Relaxed structures: ZrPd2In

The outermost plane of In on both faces of a (110) film of ZrPd2In was replaced by Al, Ga or Pb. The film has 12 atoms in its cell. They relaxed, at the in-plane lattice that an earlier step gave it.

A (110) film of ZrPd2In, about 7 Å thick, relaxed in PBEsol (GPAW):
12
Lattice="6.2493 0 0 0 4.7888 0 0 0 17.7927" pbc="T T F"
Zr 0 0 6.501
In 3.125 0 6.465
Pd 1.499 2.394 6.674
Pd 4.751 2.394 6.674
Pd 1.401 0 8.896
Pd 4.849 0 8.896
Zr 0 2.394 8.896
In 3.125 2.394 8.896
Pd 1.499 2.394 11.119
Pd 4.751 2.394 11.119
Zr 0 0 11.292
In 3.125 0 11.328

A (110) film of ZrPd2In, about 7 Å thick, relaxed in r2SCAN (VASP):
12
Lattice="6.2493 0 0 0 4.7888 0 0 0 17.7927" pbc="T T F"
In 3.125 0 6.37
Zr 0 0 6.479
Pd 1.514 2.394 6.649
Pd 4.735 2.394 6.649
Pd 1.423 0 8.896
Pd 4.827 0 8.896
Zr 0 2.394 8.896
In 3.125 2.394 8.896
Pd 1.514 2.394 11.143
Pd 4.735 2.394 11.143
Zr 0 0 11.314
In 3.125 0 11.423

A (110) film of ZrPd2In, about 7 Å thick, with Al for the outermost In, relaxed in PBEsol (GPAW):
12
Lattice="6.2493 0 0 0 4.7888 0 0 0 17.8689" pbc="T T F"
Zr 0 0 6.53
Pd 1.536 2.394 6.725
Pd 4.713 2.394 6.725
Al 3.125 0 6.785
Pd 1.409 0 8.934
Pd 4.841 0 8.934
Zr 0 2.394 8.934
In 3.125 2.394 8.934
Al 3.125 0 11.084
Pd 1.536 2.394 11.144
Pd 4.713 2.394 11.144
Zr 0 0 11.339

A (110) film of ZrPd2In, about 7 Å thick, with Al for the outermost In, relaxed in r2SCAN (VASP):
12
Lattice="6.2493 0 0 0 4.7888 0 0 0 17.8689" pbc="T T F"
Zr 0 0 6.495
Pd 1.546 2.394 6.698
Pd 4.703 2.394 6.698
Al 3.125 0 6.761
Pd 1.424 0 8.934
Pd 4.825 0 8.934
Zr 0 2.394 8.934
In 3.125 2.394 8.934
Al 3.125 0 11.108
Pd 1.546 2.394 11.171
Pd 4.703 2.394 11.171
Zr 0 0 11.373

A (110) film of ZrPd2In, about 7 Å thick, with Ga for the outermost In, relaxed in PBEsol (GPAW):
12
Lattice="6.2493 0 0 0 4.7888 0 0 0 17.8689" pbc="T T F"
Zr 0 0 6.552
Ga 3.125 0 6.709
Pd 1.518 2.394 6.724
Pd 4.732 2.394 6.724
Pd 1.406 0 8.934
Pd 4.843 0 8.934
Zr 0 2.394 8.934
In 3.125 2.394 8.934
Pd 1.518 2.394 11.145
Pd 4.732 2.394 11.145
Ga 3.125 0 11.16
Zr 0 0 11.317

A (110) film of ZrPd2In, about 7 Å thick, with Ga for the outermost In, relaxed in r2SCAN (VASP):
12
Lattice="6.2493 0 0 0 4.7888 0 0 0 17.8689" pbc="T T F"
Zr 0 0 6.522
Ga 3.125 0 6.666
Pd 1.528 2.394 6.694
Pd 4.721 2.394 6.694
Pd 1.418 0 8.934
Pd 4.831 0 8.934
Zr 0 2.394 8.934
In 3.125 2.394 8.934
Ga 3.125 0 11.203
Pd 1.528 2.394 11.175
Pd 4.721 2.394 11.175
Zr 0 0 11.347

A (110) film of ZrPd2In, about 7 Å thick, with Pb for the outermost In, relaxed in PBEsol (GPAW):
12
Lattice="6.2493 0 0 0 4.7888 0 0 0 17.8689" pbc="T T F"
Pb 3.125 0 6.302
Zr 0 0 6.54
Pd 1.432 2.394 6.712
Pd 4.817 2.394 6.712
Pd 1.418 0 8.934
Pd 4.831 0 8.934
Zr 0 2.394 8.934
In 3.125 2.394 8.934
Pd 1.432 2.394 11.157
Pd 4.817 2.394 11.157
Zr 0 0 11.329
Pb 3.125 0 11.567

A (110) film of ZrPd2In, about 7 Å thick, with Pb for the outermost In, relaxed in r2SCAN (VASP):
12
Lattice="6.2493 0 0 0 4.7888 0 0 0 17.8689" pbc="T T F"
Pb 3.125 0 6.178
Zr 0 0 6.521
Pd 1.44 2.394 6.692
Pd 4.809 2.394 6.692
Pd 1.452 0 8.934
Pd 4.797 0 8.934
Zr 0 2.394 8.934
In 3.125 2.394 8.934
Pd 1.44 2.394 11.177
Pd 4.809 2.394 11.177
Zr 0 0 11.348
Pb 3.125 0 11.691
